Relaxed structures: MnNi3

Films of MnNi3 with (100) faces were cut to different thicknesses. Each has the bulk's composition, and bare surfaces. The in-plane lattice was held at the bulk's, and all atoms relaxed.

MnNi3 (I4/mmm), spin-polarized, not the ground state, relaxed in PBEsol (Quantum ESPRESSO):
{"group": "I4/mmm", "cell": {"a": 3.496, "c": 7.015}, "sites": [["Mn", "2a", 0, 0, 0], ["Ni", "2b", 0, 0, 0.5], ["Ni", "4d", 0, 0.5, 0.25]]}

The (100) surface of MnNi3 (I4/mmm), 3.5 Å film, spin-polarized, not the ground state, relaxed in PBEsol (Quantum ESPRESSO):
8
Lattice="7.0146 0 0 0 3.496 0 0 0 14.7461" pbc="T T F"
Mn 3.507 1.748 6.2
Ni 1.553 0 6.6
Ni 5.462 0 6.6
Ni 0 1.748 6.82
Ni 3.507 0 7.926
Ni 1.954 1.748 8.146
Ni 5.06 1.748 8.146
Mn 0 0 8.546

The (100) surface of MnNi3 (I4/mmm), 5.2 Å film, spin-polarized, not the ground state, relaxed in PBEsol (Quantum ESPRESSO):
12
Lattice="7.0146 0 0 0 3.496 0 0 0 16.4921" pbc="T T F"
Mn 3.507 1.748 6.417
Ni 0 1.748 6.53
Ni 1.697 0 6.563
Ni 5.318 0 6.563
Mn 0 0 8.246
Ni 3.507 0 8.246
Ni 1.779 1.748 8.246
Ni 5.236 1.748 8.246
Ni 1.697 0 9.929
Ni 5.318 0 9.929
Ni 0 1.748 9.962
Mn 3.507 1.748 10.075

The (100) surface of MnNi3 (I4/mmm), 7.0 Å film, spin-polarized, not the ground state, relaxed in PBEsol (Quantum ESPRESSO):
16
Lattice="7.0146 0 0 0 3.496 0 0 0 18.2382" pbc="T T F"
Mn 3.507 1.748 6.376
Ni 0 1.748 6.532
Ni 1.669 0 6.568
Ni 5.346 0 6.568
Ni 3.507 0 8.149
Ni 1.758 1.748 8.237
Ni 5.256 1.748 8.237
Mn 0 0 8.289
Mn 3.507 1.748 9.949
Ni 1.749 0 10.001
Ni 5.266 0 10.001
Ni 0 1.748 10.089
Ni 3.507 0 11.707
Ni 1.839 1.748 11.67
Ni 5.176 1.748 11.67
Mn 0 0 11.862
